Relaxed structures: WMo2S3Se3

One point defect at a time was put into WMo2S3Se3: S vacancy (site 1 of 3); Mo vacancy (next to 2 S and 4 Se); Cu interstitial. The perfect cell has 27 atoms. Its lattice was held, and the atoms relaxed.

WMo2S3Se3 (Cm), relaxed in PBE+D3(BJ) (VASP):
{"group": "Cm", "cell": {"a": 12.595, "b": 3.222, "c": 9.705, "beta": 121.59}, "sites": [["Mo", "2a", 0, 0, 0.0026], ["Mo", "2a", 0.3356, 0, 0.6707], ["S", "2a", 0.1649, 0.5, 0.0834], ["S", "2a", 0.2811, 0.5, 0.8072], ["S", "2a", 0.4402, 0, 0.1351], ["Se", "2a", 0.0137, 0, 0.7527], ["Se", "2a", 0.1009, 0, 0.4758], ["Se", "2a", 0.3389, 0, 0.4114], ["W", "2a", 0.1608, 0.5, 0.3271]]}

A neutral S vacancy (site 1 of 3) in WMo2S3Se3 (Cm), 27-atom cell, relaxed in PBE+D3(BJ) (VASP):
26
Lattice="6.2972 -4.8331 0.0374 -6.2972 -4.8331 -0.0374 -1.1639 -4.8331 -8.274" pbc="T T T"
Mo -1.183 -11.303 -8.261
Mo -1.183 -8.029 -8.261
S 0.464 -9.666 -7.577
S -5.816 -8.082 -7.609
S 0.481 -6.417 -7.572
S -2.597 -9.666 -7.163
S 3.677 -8.086 -7.18
S -2.62 -6.413 -7.217
W -0.843 -6.442 -5.568
W -0.81 -9.666 -5.545
W 5.455 -8.057 -5.531
Se 0.997 -8.037 -4.854
Se -5.301 -6.462 -4.891
Se 0.957 -4.833 -4.852
Se -2.32 -8.085 -4.297
Se 3.977 -6.414 -4.26
Se -2.363 -4.833 -4.345
Mo -0.336 -8.089 -2.713
Mo -6.633 -6.41 -2.75
Mo -0.408 -4.833 -2.717
Se -4.827 -4.833 -2.072
Se 1.439 -6.44 -2.047
Se 1.439 -3.226 -2.047
S -1.761 -6.51 -1.604
S -1.761 -3.156 -1.604
Mo 0.003 -9.666 -0.025

A neutral Mo vacancy (next to 2 S and 4 Se) in WMo2S3Se3 (Cm), 27-atom cell, spin-polarized, relaxed in PBE+D3(BJ) (VASP):
26
Lattice="6.2972 -4.8331 0.0374 -6.2972 -4.8331 -0.0374 -1.1639 -4.8331 -8.274" pbc="T T T"
Mo -1.167 -4.833 -8.257
Mo -1.181 -11.289 -8.245
Mo -1.181 -8.043 -8.245
S 0.492 -12.895 -7.573
S 0.474 -9.666 -7.578
S 0.492 -6.438 -7.573
S -2.614 -9.666 -7.169
S 3.662 -8.067 -7.157
S -2.636 -6.432 -7.194
W -0.814 -9.666 -5.565
W 5.444 -8.069 -5.564
W -0.853 -6.43 -5.602
Se 0.988 -8.032 -4.856
Se -5.309 -6.467 -4.894
Se 0.864 -4.833 -4.737
Se -2.386 -4.833 -4.396
Se -2.322 -8.043 -4.334
Se 3.975 -6.456 -4.297
Mo -0.358 -8.05 -2.699
Mo -0.358 -1.616 -2.699
Se -4.816 -4.833 -2.065
Se 1.467 -6.424 -2.013
Se 1.467 -3.242 -2.013
S -1.709 -6.445 -1.651
S -1.709 -3.222 -1.651
S 4.553 -4.833 -1.573

A neutral Cu interstitial in WMo2S3Se3 (Cm), 27-atom cell, relaxed in PBE+D3(BJ) (VASP):
28
Lattice="6.2972 -4.8331 0.0374 -6.2972 -4.8331 -0.0374 -1.1639 -4.8331 -8.274" pbc="T T T"
Mo -1.184 -11.262 -8.251
Mo -1.184 -4.848 -8.251
Mo -1.151 -8.055 -8.245
S 0.438 -12.888 -7.659
S 0.508 -9.668 -7.571
S 0.508 -6.442 -7.571
S -2.606 -9.643 -7.138
S 3.673 -8.055 -7.123
S -2.606 -6.468 -7.138
Cu -4.14 -8.055 -6.32
W -0.812 -12.888 -5.583
W -0.798 -9.658 -5.562
W -0.798 -6.452 -5.562
Se 1.019 -8.055 -4.85
Se -5.297 -6.405 -4.847
Se 1 -4.872 -4.809
Se -2.327 -8.055 -4.338
Se 3.976 -6.449 -4.308
Se -2.321 -4.829 -4.346
Mo -0.364 -8.055 -2.713
Mo -0.385 -4.833 -2.695
Mo -0.385 -1.611 -2.695
Se -4.846 -4.837 -2.064
Se 1.451 -6.44 -2.027
Se 1.457 -3.222 -2.029
S -1.779 -6.449 -1.599
S 4.518 -4.828 -1.561
S -1.77 -3.222 -1.579
